Crystal record: FeNi2MgN (P4/mmm)

FeNi2MgN was derived from FeNi2ZnN (P4/mmm) by replacing Zn by Mg.

Our DFT code relaxed the cell in r2SCAN, with our DFT code's soft PAW datasets, plane waves to 500 eV, Gaussian smearing of 0.1 eV. A copy was also relaxed with the hybrid HSE06 (our DFT code) and PBEsol (our DFT code).

Computing times, on virtual CPUs of a shared AMD EPYC server
Method | k-points | One run
r2SCAN (our DFT code) | 11×11×11 | 71 s on 1 CPU
PBEsol (our DFT code) | 11×11×11 | 46 s on 1 CPU
LAK (VASP) | 11×11×11 | not given
HSE06 (our DFT code) | 9×9×9 | 44 s on 8 CPUs
PBEsol+DMFT (w2dynamics) | 16×16×16 | not given
One run is the wall time to compute the 5-atom cell from scratch, at fixed geometry with those k-points, plus any analysis of its bands, orbitals and charges, which differs between methods. DMFT's k-points and times are for primitive cells, which can have fewer atoms, and one run covers its bands and all the iterations of its loop.

r2SCAN tends to overstate a metal's moments. HSE06 tends to make a metal's bands too wide and its moments too large, so a GGA is often nearer to measurement. Bulk FeNi2MgN was computed with parallel spins. At its relaxed geometry under PBEsol, the lower of two antiparallel starts ends about 20 meV per magnetic atom higher, and no other order was tried. That test may not hold for r2SCAN, which finds much larger moments.

The crystal is tetragonal (P4/mmm). Its primitive cell in POSCAR format:
FeNi2MgN
1.0
3.8557 0 0
0 3.8557 0
0 0 3.7535
N Fe Ni Mg
1 1 2 1
Direct
0 0 0.5
0 0 0
0 0.5 0.5
0.5 0 0.5
0.5 0.5 0

Formation energy (eV/atom): r2SCAN gives −0.148, HSE06 gives −0.211, PBEsol gives −0.226
Spin moment per atom (μB): r2SCAN gives 0.56, HSE06 gives 0.60, PBEsol gives 0.22
Volume per atom (Å³): r2SCAN gives 11.16, HSE06 gives 11.39, PBEsol gives 10.62
Bulk modulus (GPa): PBEsol gives 188

It has no band gap in r2SCAN, and the states at the Fermi level are mainly Ni d and Fe d. It has none in HSE06 either. Local-orbital LDA in the program SIESTA disagrees on the formation energy, giving −0.400 eV/atom. OFR2 in the program VASP has no result, as it failed a test of convergence. The hybrid HSE12s in our DFT code has no result, as its electronic state failed the program's own checks. Dynamical mean-field theory (PBEsol+DMFT in w2dynamics; U = 7.2 eV and J = 0.82 eV on Fe d; U = 8.9 eV and J = 0.93 eV on Ni d; a static U of 6 eV on N p) describes the paramagnet at 600 K. Such results depend on U and J, and some true Mott insulators stay metals. The paramagnet is a bad metal, in which d electrons of Fe scatter too strongly to form quasiparticles, so it has no mass enhancement. It has unscreened d moments of up to 2.0 μB.

At 0 K, r2SCAN finds no imaginary vibration at the zone centre, though the machine-learned potential SevenNet-l3i5 finds it unstable, with imaginary vibration at the zone centre (down to 190i cm⁻¹).